Relaxed structures: WPt2

In WPt2, one W atom in 9 was replaced by Zr, Cd or In. All runs used one cell of 27 atoms, in which the atoms and the lattice relaxed.

WPt2 (Immm), relaxed in HSE12s:
{"group": "Immm", "cell": {"a": 2.76, "b": 3.935, "c": 8.244}, "sites": [["Pt", "4i", 0, 0, 0.3367], ["W", "2a", 0, 0, 0]]}

Zr substituting for W in WPt2 (Immm), 1 in 9, relaxed in r2SCAN:
{"group": "Immm", "cell": {"a": 8.355, "b": 8.375, "c": 11.852}, "sites": [["Pt", "4e", 0.1607, 0.5, 0.5], ["Pt", "8m", 0.1635, 0.5, 0.169], ["Pt", "8n", 0.1632, 0.1662, 0.5], ["Pt", "16o", 0.1638, 0.1684, 0.1671], ["W", "4g", 0, 0.3476, 0], ["W", "4i", 0, 0, 0.3294], ["W", "8l", 0, 0.3318, 0.3349], ["Zr", "2a", 0, 0, 0]]}

Zr substituting for W in WPt2 (Immm), 1 in 9, relaxed in PBEsol:
{"group": "Immm", "cell": {"a": 8.313, "b": 8.328, "c": 11.809}, "sites": [["Pt", "4e", 0.1609, 0.5, 0.5], ["Pt", "8m", 0.1636, 0.5, 0.1687], ["Pt", "8n", 0.1634, 0.1663, 0.5], ["Pt", "16o", 0.1639, 0.1682, 0.1673], ["W", "4g", 0, 0.3461, 0], ["W", "4i", 0, 0, 0.3298], ["W", "8l", 0, 0.3322, 0.3348], ["Zr", "2a", 0, 0, 0]]}

Zr substituting for W in WPt2 (Immm), 1 in 9, relaxed in HSE06:
{"group": "Immm", "cell": {"a": 8.323, "b": 8.363, "c": 11.8}, "sites": [["Pt", "4e", 0.1604, 0.5, 0.5], ["Pt", "8m", 0.1633, 0.5, 0.1689], ["Pt", "8n", 0.1633, 0.1662, 0.5], ["Pt", "16o", 0.1638, 0.1685, 0.167], ["W", "4g", 0, 0.348, 0], ["W", "4i", 0, 0, 0.329], ["W", "8l", 0, 0.3311, 0.3351], ["Zr", "2a", 0, 0, 0]]}

Zr substituting for W in WPt2 (Immm), 1 in 9, relaxed in HSE12s:
{"group": "Immm", "cell": {"a": 8.305, "b": 8.345, "c": 11.781}, "sites": [["Pt", "4e", 0.1605, 0.5, 0.5], ["Pt", "8m", 0.1634, 0.5, 0.1689], ["Pt", "8n", 0.1633, 0.1662, 0.5], ["Pt", "16o", 0.1639, 0.1685, 0.1669], ["W", "4g", 0, 0.3485, 0], ["W", "4i", 0, 0, 0.3291], ["W", "8l", 0, 0.3311, 0.3351], ["Zr", "2a", 0, 0, 0]]}

Cd substituting for W in WPt2 (Immm), 1 in 9, relaxed in r2SCAN:
{"group": "Immm", "cell": {"a": 8.346, "b": 8.36, "c": 11.857}, "sites": [["Cd", "2a", 0, 0, 0], ["Pt", "4g", 0, 0.3417, 0], ["Pt", "8l", 0, 0.3369, 0.3312], ["Pt", "8n", 0.1666, 0.1635, 0.5], ["Pt", "16o", 0.1698, 0.1647, 0.1681], ["W", "4e", 0.1535, 0.5, 0.5], ["W", "4i", 0, 0, 0.3293], ["W", "8m", 0.1678, 0.5, 0.1651]]}

Cd substituting for W in WPt2 (Immm), 1 in 9, relaxed in PBEsol:
{"group": "Immm", "cell": {"a": 8.308, "b": 8.319, "c": 11.805}, "sites": [["Cd", "2a", 0, 0, 0], ["Pt", "4g", 0, 0.3415, 0], ["Pt", "8l", 0, 0.3367, 0.3316], ["Pt", "8n", 0.1667, 0.1637, 0.5], ["Pt", "16o", 0.1696, 0.165, 0.1682], ["W", "4e", 0.1548, 0.5, 0.5], ["W", "4i", 0, 0, 0.3298], ["W", "8m", 0.1674, 0.5, 0.1654]]}

Cd substituting for W in WPt2 (Immm), 1 in 9, relaxed in HSE06:
{"group": "Immm", "cell": {"a": 8.319, "b": 8.33, "c": 11.825}, "sites": [["Cd", "2a", 0, 0, 0], ["Pt", "4g", 0, 0.3419, 0], ["Pt", "8l", 0, 0.3372, 0.3313], ["Pt", "8n", 0.1666, 0.1635, 0.5], ["Pt", "16o", 0.17, 0.1648, 0.168], ["W", "4e", 0.1534, 0.5, 0.5], ["W", "4i", 0, 0, 0.3289], ["W", "8m", 0.1683, 0.5, 0.1649]]}

Cd substituting for W in WPt2 (Immm), 1 in 9, relaxed in HSE12s:
{"group": "Immm", "cell": {"a": 8.3, "b": 8.312, "c": 11.806}, "sites": [["Cd", "2a", 0, 0, 0], ["Pt", "4g", 0, 0.3419, 0], ["Pt", "8l", 0, 0.3372, 0.3313], ["Pt", "8n", 0.1666, 0.1635, 0.5], ["Pt", "16o", 0.1699, 0.1648, 0.1679], ["W", "4e", 0.153, 0.5, 0.5], ["W", "4i", 0, 0, 0.3288], ["W", "8m", 0.1684, 0.5, 0.1649]]}

In substituting for W in WPt2 (Immm), 1 in 9, relaxed in r2SCAN:
{"group": "Immm", "cell": {"a": 8.36, "b": 8.366, "c": 11.849}, "sites": [["In", "2a", 0, 0, 0], ["Pt", "4e", 0.1585, 0.5, 0.5], ["Pt", "8m", 0.1632, 0.5, 0.1688], ["Pt", "8n", 0.1634, 0.1664, 0.5], ["Pt", "16o", 0.1646, 0.1698, 0.1679], ["W", "4g", 0, 0.3477, 0], ["W", "4i", 0, 0, 0.3296], ["W", "8l", 0, 0.332, 0.3348]]}

In substituting for W in WPt2 (Immm), 1 in 9, relaxed in PBEsol:
{"group": "Immm", "cell": {"a": 8.319, "b": 8.326, "c": 11.802}, "sites": [["In", "2a", 0, 0, 0], ["Pt", "4e", 0.1586, 0.5, 0.5], ["Pt", "8m", 0.1634, 0.5, 0.1685], ["Pt", "8n", 0.1636, 0.1665, 0.5], ["Pt", "16o", 0.1649, 0.1697, 0.1681], ["W", "4g", 0, 0.3466, 0], ["W", "4i", 0, 0, 0.33], ["W", "8l", 0, 0.3324, 0.3347]]}

In substituting for W in WPt2 (Immm), 1 in 9, relaxed in HSE06:
{"group": "Immm", "cell": {"a": 8.326, "b": 8.341, "c": 11.818}, "sites": [["In", "2a", 0, 0, 0], ["Pt", "4e", 0.1581, 0.5, 0.5], ["Pt", "8m", 0.1628, 0.5, 0.1685], ["Pt", "8n", 0.1634, 0.1665, 0.5], ["Pt", "16o", 0.1647, 0.17, 0.1677], ["W", "4g", 0, 0.3478, 0], ["W", "4i", 0, 0, 0.3289], ["W", "8l", 0, 0.3314, 0.3351]]}

In substituting for W in WPt2 (Immm), 1 in 9, relaxed in HSE12s:
{"group": "Immm", "cell": {"a": 8.309, "b": 8.322, "c": 11.796}, "sites": [["In", "2a", 0, 0, 0], ["Pt", "4e", 0.1582, 0.5, 0.5], ["Pt", "8m", 0.1629, 0.5, 0.1685], ["Pt", "8n", 0.1634, 0.1665, 0.5], ["Pt", "16o", 0.1647, 0.1699, 0.1676], ["W", "4g", 0, 0.3481, 0], ["W", "4i", 0, 0, 0.329], ["W", "8l", 0, 0.3313, 0.3351]]}
